Relaxed structures: In2GaP3

In In2GaP3, one In atom in 8 (site 2 of 2) was replaced by Mg, Sn or Hg. All runs used one cell of 24 atoms, in which the atoms and the lattice relaxed.

In2GaP3 (P3m1), relaxed in LDA (VASP):
{"group": "P3m1", "cell": {"a": 4.023, "c": 9.874}, "sites": [["Ga", "1b", "1/3", "2/3", 0.6664], ["In", "1a", 0, 0, 0.339], ["In", "1c", "2/3", "1/3", 0.9928], ["P", "1a", 0, 0, 0.0847], ["P", "1b", "1/3", "2/3", 0.4302], ["P", "1c", "2/3", "1/3", 0.7369]]}

Mg substituting for In (site 2 of 2) in In2GaP3 (P3m1), 1 in 8, relaxed in LDA (VASP):
{"group": "P3m1", "cell": {"a": 7.997, "c": 9.931}, "sites": [["Ga", "1c", "2/3", "1/3", 0.336], ["Ga", "3d", 0.1675, 0.3351, 0.3351], ["In", "1b", "1/3", "2/3", 0.0057], ["In", "3d", 0.0053, 0.5026, 0.6586], ["In", "3d", 0.3315, 0.1657, 0.0096], ["Mg", "1a", 0, 0, 0.6679], ["P", "1a", 0, 0, 0.916], ["P", "1b", "1/3", "2/3", 0.2597], ["P", "1c", "2/3", "1/3", 0.5709], ["P", "3d", 0.1629, 0.3258, 0.5685], ["P", "3d", 0.3344, 0.1672, 0.2635], ["P", "3d", 0.5007, 0.0014, 0.9125]]}

Sn substituting for In (site 2 of 2) in In2GaP3 (P3m1), 1 in 8, relaxed in LDA (VASP):
{"group": "P3m1", "cell": {"a": 8.072, "c": 9.883}, "sites": [["Ga", "1c", "2/3", "1/3", 0.3294], ["Ga", "3d", 0.1659, 0.3319, 0.3297], ["In", "1b", "1/3", "2/3", 0.0114], ["In", "3d", 0.3357, 0.1679, 0.008], ["In", "3d", 0.502, 0.004, 0.6635], ["P", "1a", 0, 0, 0.9146], ["P", "1b", "1/3", "2/3", 0.2673], ["P", "1c", "2/3", "1/3", 0.5669], ["P", "3d", 0.0014, 0.5007, 0.9169], ["P", "3d", 0.1681, 0.3362, 0.569], ["P", "3d", 0.3331, 0.1666, 0.2634], ["Sn", "1a", 0, 0, 0.6588]]}

Hg substituting for In (site 2 of 2) in In2GaP3 (P3m1), 1 in 8, relaxed in LDA (VASP):
{"group": "P3m1", "cell": {"a": 8.006, "c": 9.929}, "sites": [["Ga", "1c", "2/3", "1/3", 0.335], ["Ga", "3d", 0.1672, 0.3344, 0.3344], ["Hg", "1a", 0, 0, 0.6664], ["In", "1b", "1/3", "2/3", 0.0063], ["In", "3d", 0.0021, 0.501, 0.6607], ["In", "3d", 0.332, 0.166, 0.0089], ["P", "1a", 0, 0, 0.9147], ["P", "1b", "1/3", "2/3", 0.2603], ["P", "1c", "2/3", "1/3", 0.57], ["P", "3d", 0.1651, 0.3302, 0.5682], ["P", "3d", 0.334, 0.167, 0.2634], ["P", "3d", 0.5004, 0.0009, 0.9135]]}
